Computed properties of Ta3WSi8 (Immm)

Ta3WSi8 was built from WSi2 (I4/mmm) by replacing 75% of the W by Mo in an ordered pattern, then replacing Mo by Ta.

Method
PBE: plane-wave DFT, gave the structure
MACE-MPA-0: machine-learned potential, relaxed for itself

Computing times, on virtual CPUs of a shared Intel Xeon (Granite Rapids) server
Method | k-points | One run
PBE | 8×8×8 | 2 min on 1 CPU
r2SCAN | 8×8×8 | 5.2 min on 2 CPUs
MACE-MPA-0 | n/a | under 1 s on 1 CPU
One run is the wall time to compute the 12-atom cell from scratch, at fixed geometry with those k-points, plus any analysis of its bands, orbitals and charges, which differs between methods.

The density of states is a broadened average over interpolated bands, and can be 20% or more from the value at the Fermi level itself.

Structure
The crystal is orthorhombic (Immm). Its primitive cell in extended XYZ format, in Å:
12
Lattice="-3.2702 3.2702 0 -1.6358 -4.9059 4.0577 4.9059 1.6358 4.0577" pbc="T T T"
Si 0 3.271 2.71
Si -3.271 0 2.691
Si 0.011 0.011 2.696
Si 1.624 -1.646 6.754
Si 0 -3.271 5.425
Si 3.271 0 5.406
Si -1.646 1.624 1.362
Si 0.011 0.011 5.419
Ta -1.63 -4.9 4.058
Ta 1.629 -1.641 4.058
Ta -1.635 -1.635 4.058
W 1.635 1.635 4.058

Properties
Property | Method and value
Formation energy (eV/atom) | PBE gives −0.391, MACE-MPA-0 gives −0.385
Volume per atom (Å³) | PBE gives 14.47, MACE-MPA-0 gives 14.21
Bulk modulus (GPa) | MACE-MPA-0 gives 215
Density of states within 0.4 eV of E_F (states/eV per atom) | PBE gives 0.25

It has no band gap in PBE.

Stability
At 0 K, MACE-MPA-0 finds no imaginary vibration in a supercell of 24 atoms.